Relaxed structures: Ca3NAs

In Ca3NAs, every Ca atom was replaced by Mg, Sr or Pb. Each began in the structure of Ca3NAs, and the atoms and the lattice relaxed within its symmetry.

Sr3NAs (Pnma), relaxed in PBEsol (VASP):
{"group": "Pnma", "cell": {"a": 7.201, "b": 10.11, "c": 7.085}, "sites": [["As", "4c", 0.0401, 0.25, 0.9909], ["N", "4b", 0, 0, 0.5], ["Sr", "4c", 0.0176, 0.75, 0.5661], ["Sr", "8d", 0.2083, 0.535, 0.2077]]}

Sr3NAs (Pnma), held on the lattice of Ca3NAs, relaxed in PBEsol (VASP):
{"group": "Pnma", "cell": {"a": 6.656, "b": 9.455, "c": 6.656}, "sites": [["As", "4c", 0.036, 0.25, 0.9934], ["N", "4b", 0, 0, 0.5], ["Sr", "4c", 0.0028, 0.75, 0.5617], ["Sr", "8d", 0.208, 0.5319, 0.2077]]}
